Relaxed structures: CdZnCl4

Sheets with different numbers of layers were taken from layered CdZnCl4, stacked as in the bulk. Each sheet stands free in vacuum, and its atoms and in-plane lattice relaxed.

A sheet of CdZnCl4 (C2/m), 1 layer, relaxed in PBE+D3(BJ) (GPAW):
12
Lattice="3.6859 0 0 0 12.8115 0 0 0 15.9743" pbc="T T F"
Cl 1.843 5.126 6.547
Cl 0 8.55 6.48
Cl 0 2.105 6.642
Cl 1.843 11.919 6.598
Zn 0 4.157 7.941
Cd 1.843 7.366 7.932
Zn 1.843 1.112 8.033
Cd 0 10.714 8.042
Cl 1.843 3.164 9.333
Cl 0 0.143 9.427
Cl 0 6.161 9.377
Cl 1.843 9.53 9.494

A sheet of CdZnCl4 (C2/m), 2 layers, relaxed in PBE+D3(BJ) (GPAW):
24
Lattice="3.6872 0 0 0 12.8145 0 0 0 21.847" pbc="T T F"
Cl 0 8.54 6.433
Cl 1.844 5.113 6.544
Cl 0 2.111 6.648
Cl 1.844 11.934 6.562
Cd 1.844 7.365 7.897
Zn 1.844 1.111 8.029
Zn 0 4.16 7.953
Cd 0 10.71 7.984
Cl 1.844 3.161 9.34
Cl 0 0.123 9.397
Cl 0 6.174 9.353
Cl 1.844 9.532 9.429
Cl 1.844 1.008 12.418
Cl 0 4.366 12.494
Cl 1.844 7.379 12.507
Cl 0 10.417 12.45
Zn 1.844 9.429 13.818
Cd 1.844 3.175 13.95
Zn 0 6.38 13.894
Cd 0 12.644 13.863
Cl 0 8.429 15.199
Cl 1.844 5.427 15.303
Cl 1.844 11.421 15.285
Cl 0 2 15.414
